Computed properties of Mg5CdPb6O12 (I4mm)

This crystal was derived from CdSnO2 (P4mm; itself made from SnO by substitution) by replacing Sn by Pb, then replacing 83.3% of the Cd by Mg in an ordered pattern.

Our DFT code relaxed the cell in r2SCAN+rVV10, with our DFT code's soft PAW datasets, plane waves to 500 eV, Gaussian smearing of 0.02 eV. A copy was also relaxed with rVV10 (our DFT code).

Computing times, on virtual CPUs of a shared Intel Xeon (Granite Rapids) server
Method | k-points | One run
r2SCAN+rVV10 (our DFT code) | 3×3×3 | 82 s on 4 CPUs
r2SCAN+rVV10 (VASP) | 3×3×3 | not given
rVV10 (our DFT code) | 3×3×3 | 1.9 min on 2 CPUs
One run is the wall time to compute the 24-atom cell from scratch, at fixed geometry with those k-points, plus any analysis of its bands, orbitals and charges, which differs between methods.

A machine-learned potential finds that this structure, once disturbed, distorts and gains at least 24 meV per atom. Spin-orbit coupling is left out of the properties listed below, though the crystal holds Pb. In rVV10, the valence edge lies off the points of symmetry and was only roughly located, which at times puts the hole mass 10% or more off.

Property | Method and value
Band gap (eV) | r2SCAN+rVV10 gives 1.60, rVV10 gives 0.88
Formation energy (eV/atom) | r2SCAN+rVV10 gives −1.710, rVV10 gives −1.673
Volume per atom (Å³) | r2SCAN+rVV10 gives 17.57, rVV10 gives 18.21
Harmonic-mean electron mass (m_e) | r2SCAN+rVV10 gives 0.425, rVV10 gives 0.355
Harmonic-mean hole mass (m_e) | r2SCAN+rVV10 gives 1.36, rVV10 gives 1.23

In r2SCAN+rVV10 the gap is direct in this ordered cell; the valence edge is mainly O p and Pb s.

data_Mg5CdPb6O12
_symmetry_space_group_name_H-M 'I4mm'
_symmetry_Int_Tables_number 107
_cell_length_a 5.664
_cell_length_b 5.664
_cell_length_c 26.285
_cell_angle_alpha 90
_cell_angle_beta 90
_cell_angle_gamma 90
loop_
_atom_site_label
_atom_site_fract_x
_atom_site_fract_y
_atom_site_fract_z
O1 0.2499 0.2499 0.0037
O2 0.2496 0.2496 0.1676
O3 0.2418 0.2418 0.3342
Mg1 0 0 0.0175
Mg2 0 0 0.5171
Mg3 0 0.5 0.3295
Mg4 0 0 0.3368
Cd1 0 0 0.8572
Pb1 0 0.5 0.1228
Pb2 0 0 0.2122
Pb3 0 0 0.7135
Pb4 0 0.5 0.4594